Crystal record: Mg4Pt2PdCu (R-3m)

This crystal was derived from Mg4Pt2PdAg (R-3m) by replacing Ag by Cu.

We optimised the atoms and lattice with plane-wave r2SCAN, keeping the symmetry. For comparison we relaxed it with the hybrid HSE06, PBEsol and the machine-learned potential PET-OMat-S.

Computing times, on virtual CPUs of a shared AMD EPYC server
Method | k-points | One run
r2SCAN | 10×10×10 | 81 s on 1 CPU
PBEsol | 10×10×10 | 58 s on 1 CPU
r2SCAN+rVV10+SOC | 10×10×10 | 81 s on 4 CPUs
HSE06 | 8×8×8 | 59 s on 8 CPUs
HISS | 8×8×8 | 75 s on 8 CPUs
PET-OMat-S | n/a | under 1 s on 1 CPU
One run is the wall time to compute the 8-atom cell from scratch, at fixed geometry with those k-points, plus any analysis of its bands, orbitals and charges, which differs between methods.

HSE06 tends to make a metal's bands too wide and its moments too large, so a GGA is often nearer to measurement. The density of states is a broadened average over interpolated bands, and can be 20% or more from the value at the Fermi level itself.

Trigonal, R-3m (No. 166, hexagonal axes), with a = 4.435 Å, c = 21.768 Å
Mg 6c (0, 0, 0.1250), 6c (0, 0, 0.3749)
Pd 3a (0, 0, 0)
Cu 3b (0, 0, 1/2)
Pt 6c (0, 0, 0.2487)

Formation energy (eV/atom): r2SCAN gives −0.677, HSE06 gives −0.756, PBEsol gives −0.617, PET-OMat-S gives −0.657
Volume per atom (Å³): r2SCAN gives 15.45, HSE06 gives 15.65, PBEsol gives 15.32, PET-OMat-S gives 15.89
Bulk modulus (GPa): r2SCAN gives 111, PBEsol gives 110, PET-OMat-S gives 100
Density of states at E_F (states/eV per atom): r2SCAN gives 0.32, HSE06 gives 0.27, PBEsol gives 0.34
Shear modulus (GPa): r2SCAN gives 29, PBEsol gives 26, PET-OMat-S gives 24
Debye temperature from elasticity (K): r2SCAN gives 245, PBEsol gives 230, PET-OMat-S gives 223
Highest phonon at Γ (cm⁻¹): PBEsol gives 308, PET-OMat-S gives 294

It has no band gap in r2SCAN. It has none in HSE06 or HISS either.

At 0 K, PBEsol finds no imaginary vibration at the zone centre.